Monoclinic Y4N2Br3Cl3 from first principles

This crystal was built from Y2NCl3 (C2/m) by replacing 50% of the Cl by Br in an ordered pattern.

Method
Our DFT code relaxed the cell in r2SCAN, with our DFT code's soft PAW datasets, plane waves to 500 eV, Gaussian smearing of 0.02 eV. A copy was also relaxed with the hybrid HSE06 (our DFT code) and PBEsol (our DFT code).

Computing times, on virtual CPUs of a shared AMD EPYC server
Method | k-points | One run
r2SCAN (our DFT code) | 7×7×7 | 4.5 min on 2 CPUs
PBEsol (our DFT code) | 7×7×7 | 3.2 min on 1 CPU
r2SCAN+D3(BJ)-ATM (our DFT code) | 7×7×7 | 3 min on 1 CPU
MS1 (VASP) | 7×7×7 | not given
DD-RSH-CAM+SOC (our DFT code) | 4×4×4 | 9.5 min on 8 CPUs
HSE06 (our DFT code) | 4×4×4 | 2.5 min on 2 CPUs
One run is the wall time to compute the 12-atom cell from scratch, at fixed geometry with those k-points, plus any analysis of its bands, orbitals and charges, which differs between methods. One run of DD-RSH-CAM+SOC (our DFT code) leaves out the run for its permittivity. Semilocal runs correct the energies, forces and stresses of HSE06 (our DFT code) for a coarse k-mesh, and a single run's time leaves them out.

The formation energy's elemental references include the Br2 molecule. The HSE06 k-mesh is coarse, which can put its gap about 0.05 eV off.

Structure
The crystal is monoclinic (Cm). Its primitive cell in extended XYZ format, in Å:
12
Lattice="0 -3.8451 0 -8.409 1.9225 0.2594 -2.7824 1.9225 -9.2147" pbc="T T T"
N -5.194 -1.923 -3.046
N -5.982 1.923 -5.91
Br -8.64 0 -8.884
Br -2.406 0 -3.437
Br -3.339 0 -6.978
Cl -2.872 0 0.028
Cl -8.567 0 -5.439
Cl -7.717 0 -2.16
Y -3.982 -1.923 -4.922
Y -7.207 1.923 -4.041
Y -6.284 0 -7.137
Y -4.959 0 -1.807

Stability
At 0 K, r2SCAN finds no imaginary vibration at the zone centre.

Properties
Property | r2SCAN | HSE06 | PBEsol
Band gap (eV) | 2.28 | 3.06 | 1.88
Formation energy (eV/atom) | −2.342 | −2.206 | −2.127
Volume per atom (Å³) | 25.06 | 26.68 | 24.22
Mean static permittivity | 8.0 | n/a | 8.2
Bulk modulus (GPa) | n/a | n/a | 21
Harmonic-mean electron mass (m_e) | 1.400 | 1.588 | 1.370

In r2SCAN the gap is indirect; the valence edge is mainly N p; the conduction edge is mainly Y d. The hybrid DD-RSH-CAM+SOC in our DFT code disagrees on the band gap, giving 4.10 eV.